Tetragonal B5N4P from first principles

The starting structure is that of BN (F-43m), with 1/5 of the N replaced by P in one ordered arrangement.

Our DFT code relaxed the cell in r2SCAN, with our DFT code's soft PAW datasets, plane waves to 500 eV, Gaussian smearing of 0.02 eV. That geometry also served for the hybrid HSE06 (VASP).

Computing times, on virtual CPUs of a shared AMD EPYC server
Method | k-points | One run
r2SCAN (our DFT code) | 8×8×8 | 30 s on 1 CPU
r2SCAN (VASP) | 8×8×8 | not given
r2SCAN+rVV10 (VASP) | 8×8×8 | not given
TASK (VASP) | 8×8×8 | not given
RS-DDH (VASP) | 4×4×4 | not given
HSE06 (VASP) | 4×4×4 | not given
RPA@r2SCAN (VASP) | n/a | not given
One run is the wall time to compute the 10-atom cell from scratch, at fixed geometry with those k-points, plus any analysis of its bands, orbitals and charges, which differs between methods. One run of RS-DDH (VASP) leaves out the run for its permittivity. The RPA's time for a cell covers about twenty starts of its program, on the primitive cell and several k-meshes, which count as one run.

The formation energy's elemental references include orthorhombic P. For the thermal conductivity, force constants were fitted to randomly displaced supercells, with k-meshes of their own, for the phonons' Boltzmann equation with three-phonon, four-phonon and isotope scattering. The crystal is perfect, ordered and at its 0 K volume, and conduction and scattering by electrons are left out. With r2SCAN or PBEsol, half of about 90 measured crystals came within a fifth and nine in ten within a factor of 2, not counting the softest and most anharmonic, for which no value is given. A random alloy can conduct several times less than an ordered one, and tens of times less if its masses differ widely. A learned potential lacks long-range dipole forces, and is typically 10 to 25% from DFT.

Band gap (eV): r2SCAN gives 3.52, HSE06 gives 4.27
Formation energy (eV/atom): r2SCAN gives −0.773
Volume per atom (Å³): r2SCAN gives 6.99
Mean lattice thermal conductivity at 300 K (W/(m K)): r2SCAN gives 173

In r2SCAN the gap is indirect; the valence edge is mainly N p and B p; the conduction edge is mainly B p and N s. The tight-binding model GFN1-xTB disagrees on the band gap, giving 5.90 eV. The cohesive energies that follow leave out zero-point motion and spin-orbit coupling. Auxiliary-field quantum Monte Carlo (AFQMC, in our DFT code with VASP) gives a cohesive energy of 6.13 ± 0.06 eV/atom at the r2SCAN geometry, while PBEsol gives 6.71, r2SCAN gives 6.09, Hartree-Fock gives 4.01 and the RPA on Hartree-Fock's orbitals gives 5.75.

At 0 K, r2SCAN finds no imaginary vibration at the zone centre. The RPA's numerical error is about 5 meV per atom in a crystal with a clear gap and 15 in one without, or at times three times that, so it doesn't resolve smaller differences. In RPA@r2SCAN (VASP), at the r2SCAN geometry, this crystal's formation energy from the elements is −0.782 eV/atom.

{"space_group": "I-4 (No. 82)", "abc_angstrom": [6.046, 6.046, 3.822], "angles": [90, 90, 90], "sites": [["B", "8g", 0.1102, 0.2786, 0.469], ["B", "2a", 0, 0, 0], ["N", "8g", 0.3078, 0.403, 0.2475], ["P", "2d", 0.5, 0, 0.25]]}